Crystal record: BaYbCu2Se2F2 (P4mm)

BaYbCu2Se2F2 was modelled from EuCuSeF (P4/nmm) by making a 1 + 1 superlattice of Eu and Ba (100) planes, then replacing Eu by Yb.

Structure relaxed by PBEsol in the program VASP. Also run on that structure: the hybrid HSE06 (VASP). Relaxed separately: the machine-learned potential SevenNet-l3i5.

Computing times, on virtual CPUs of a shared Intel Xeon server
Method | k-points | One run
PBEsol (VASP) | 9×9×4 | 78 s on 4 CPUs
HSE06 (VASP) | 8×8×4 | 17 min on 16 CPUs
SevenNet-l3i5 | n/a | under 1 s on 1 CPU
One run is the wall time to compute the 8-atom cell from scratch, at fixed geometry with those k-points, plus any analysis of its bands, orbitals and charges, which differs between methods. HSE06 (VASP) takes its exact exchange from every second k-point along each axis.

A machine-learned potential finds that this structure, once disturbed, distorts and gains at least 95 meV per atom. Optical values are for the mean permittivity over polarisations, from direct transitions, broadened by 0.1 eV or more, and lack excitons, local fields and phonons. They have a k-mesh of their own (14×14×6), which can leave them a few per cent off. For HSE06 they come from the transitions of PBEsol, all moved by the difference between the direct gaps, which can jump by a few tenths of an eV where that gap changes its k-point or its bands. The onset of absorption is not the band gap. In tests on known crystals, it was typically 23% too low in PBEsol and 8% too low in r2SCAN, but 9% too high with the hybrid HSE06. PBEsol: The 4f electrons are frozen in the core as in Yb2+, so there are no 4f levels or moments; without U the 4f levels lie too near the Fermi level. HSE06: The 4f electrons are frozen in the core as in Yb2+, so there are no 4f levels or moments; an open 4f shell can settle in one of several states. PBEsol (VASP): With the Yb_2 pseudopotential, volumes can be far from those in all-electron runs with the same functional: YbO's is 5% smaller and YbF2's over 10% smaller, while YbS's is 4% larger. A review of the runs doubts the onset of strong absorption (10 per μm) and band gap from PBEsol (VASP) and HSE06 (VASP), as the pseudopotential, basis or grid may have caused an error.

The crystal is tetragonal (P4mm). Its primitive cell in fractional coordinates:
a, b, c = 3.976, 3.976, 8.731 Å; α, β, γ = 90°, 90°, 90°
F 0 0 0.532
F 0.5 0.5 0.532
Cu 0 0 0.9825
Cu 0.5 0.5 0.9825
Se 0 0.5 0.8192
Se 0.5 0 0.1577
Ba 0 0.5 0.3355
Yb 0.5 0 0.6587

At 0 K, SevenNet-l3i5 finds no imaginary vibration in a supercell of 32 atoms.

Property | Method and value
Band gap (eV) | PBEsol gives 1.32, HSE06 gives 2.44
Formation energy (eV/atom) | PBEsol gives −2.138, SevenNet-l3i5 gives −2.066
Volume per atom (Å³) | PBEsol gives 17.25, SevenNet-l3i5 gives 18.63
Onset of strong absorption (10 per μm), in eV | PBEsol gives 2.77, HSE06 gives 3.56

In PBEsol the gap is direct; the valence edge is mainly Cu d and Se p. The Bethe-Salpeter method HSE06+BSE in the program VASP has no result, as it failed a test of convergence.